Crystal record: Mg3Cd3S3TeSe2 (P31m)

Mg3Cd3S3TeSe2 was built from MgCdSTe (P3m1; itself made from CdTe by substitution) by replacing 66.7% of the Te by Se in an ordered pattern.

Structure relaxed by PBE in the program VASP. Also run on that structure: the hybrid HSE06@PBE (GPAW). Relaxed separately: the machine-learned potential PET-MAD-S 1.6.

Computing times, on virtual CPUs of a shared server
Method | k-points | One run
PBE (VASP) | 4×4×4 | not given
HSE06@PBE (GPAW) | 2×2×2 | 56 s on 4 CPUs
PET-MAD-S 1.6 | n/a | under 1 s on 1 CPU
One run is the wall time to compute the 12-atom cell from scratch, at fixed geometry with those k-points, plus any analysis of its bands, orbitals and charges, which differs between methods.

Spin-orbit coupling is left out of the properties listed below, though the crystal holds Te. The formation energy's elemental references include the S8 molecule.

Property | PBE | HSE06@PBE | PET-MAD-S 1.6
Band gap (eV) | 1.37 | 2.19 | n/a
Formation energy (eV/atom) | −0.899 | n/a | −1.103
Volume per atom (Å³) | 27.50 | n/a | 26.78
Bulk modulus (GPa) | 47 | n/a | 51
Harmonic-mean electron mass (m_e) | 0.160 | n/a | n/a

In PBE the gap is direct in this ordered cell; the valence edge is mainly Se p, Te p and S p; the conduction edge is mainly Cd s and S s.

At 0 K, PBE finds no imaginary vibration at the zone centre.

The crystal is trigonal (P31m). Its primitive cell in fractional coordinates:
a, b, c = 6.924, 7.418, 7.418 Å; α, β, γ = 120°, 90°, 90°
Mg 0.0141 0.3138 0
Mg 0.0141 0.6667 0.6471
Mg 0.0141 0.0196 0.3529
S 0.3691 0.3278 0
S 0.3691 0.6667 0.6611
S 0.3691 0.0056 0.3389
Cd 0.4932 0 0.6667
Cd 0.4932 0.3333 0.3333
Cd 0.4708 0.6667 0
Se 0.8817 0 0.6667
Se 0.8817 0.3333 0.3333
Te 0.8799 0.6667 0